ZrAgSb (Pnma)

This crystal was built from ZrPdSb (Pnma) by replacing Pd by Ag.

Method
Structure relaxed by PBEsol in a DFT program. Relaxed separately: the hybrid HSE06, the machine-learned potential PET-OMat-S and r2SCAN.

Computing times, on virtual CPUs of a shared AMD EPYC server
Method | k-points | One run
PBEsol | 5×8×4 | 68 s on 1 CPU
r2SCAN | 5×8×4 | 51 s on 1 CPU
HSE06 | 5×8×4 | 59 s on 8 CPUs
PET-OMat-S | n/a | under 1 s on 1 CPU
One run is the wall time to compute the 12-atom cell from scratch, at fixed geometry with those k-points, plus any analysis of its bands, orbitals and charges, which differs between methods.

HSE06 tends to make a metal's bands too wide and its moments too large, so a GGA is often nearer to measurement. The density of states is a broadened average over interpolated bands, and can be 20% or more from the value at the Fermi level itself.

Structure
{"space_group": "Pnma (No. 62)", "abc_angstrom": [7.02, 4.042, 8.692], "angles": [90, 90, 90], "sites": [["Zr", "4c", 0.0419, 0.25, 0.8463], ["Ag", "4c", 0.1362, 0.25, 0.4488], ["Sb", "4c", 0.2577, 0.25, 0.1501]]}

Stability
At 0 K, r2SCAN finds no imaginary vibration at the zone centre.

Properties
Property | PBEsol | HSE06 | PET-OMat-S | r2SCAN
Formation energy (eV/atom) | −0.366 | −0.403 | −0.307 | −0.360
Volume per atom (Å³) | 20.55 | 21.12 | 21.61 | 21.32
Bulk modulus (GPa) | n/a | n/a | 93 | 102
Density of states within 0.4 eV of E_F (states/eV per atom) | 0.46 | 0.31 | n/a | 0.39
Shear modulus (GPa) | n/a | n/a | 27 | 35
Debye temperature from elasticity (K) | n/a | n/a | 219 | 246
Highest phonon at Γ (cm⁻¹) | n/a | n/a | 182 | 190

It has no band gap in PBEsol, and the states at the Fermi level are mainly Zr d. It has none in HSE06 either.